Relaxed structures: TiNbSi4

In TiNbSi4, one Nb atom in 6 was replaced by Zr or W. All runs used one cell of 36 atoms, in which the atoms and the lattice relaxed.

Zr substituting for Nb in TiNbSi4 (F222), 1 in 6, relaxed in PBEsol (GPAW):
{"group": "C222", "cell": {"a": 8.6, "b": 14.442, "c": 8.278}, "sites": [["Nb", "2b", 0, 0.5, 0], ["Nb", "4g", 0, 0.1672, 0], ["Nb", "4h", 0, 0.3332, 0.5], ["Si", "4i", 0, 0, 0.1583], ["Si", "4j", 0, 0.5, 0.3375], ["Si", "4k", 0.25, 0.25, 0.5928], ["Si", "4k", 0.25, 0.25, 0.9056], ["Si", "8l", 0.0001, 0.1683, 0.3364], ["Si", "8l", 0.0007, 0.3338, 0.8373], ["Si", "8l", 0.2468, 0.4157, 0.4069], ["Si", "8l", 0.2496, 0.0834, 0.0921], ["Ti", "4k", 0.25, 0.25, 0.2475], ["Ti", "8l", 0.2497, 0.0835, 0.7496], ["Zr", "2d", 0, 0, 0.5]]}

W substituting for Nb in TiNbSi4 (F222), 1 in 6, relaxed in PBEsol (GPAW):
{"group": "C222", "cell": {"a": 8.571, "b": 14.297, "c": 8.246}, "sites": [["Nb", "2b", 0, 0.5, 0], ["Nb", "4g", 0, 0.1662, 0], ["Nb", "4h", 0, 0.3334, 0.5], ["Si", "4i", 0, 0, 0.1635], ["Si", "4j", 0, 0.5, 0.339], ["Si", "4k", 0.25, 0.25, 0.5947], ["Si", "4k", 0.25, 0.25, 0.9067], ["Si", "8l", 0.0004, 0.1662, 0.6612], ["Si", "8l", 0.0004, 0.3331, 0.1616], ["Si", "8l", 0.2483, 0.0829, 0.4051], ["Si", "8l", 0.2499, 0.4168, 0.095], ["Ti", "4k", 0.25, 0.25, 0.2519], ["Ti", "8l", 0.2499, 0.4167, 0.7504], ["W", "2d", 0, 0, 0.5]]}
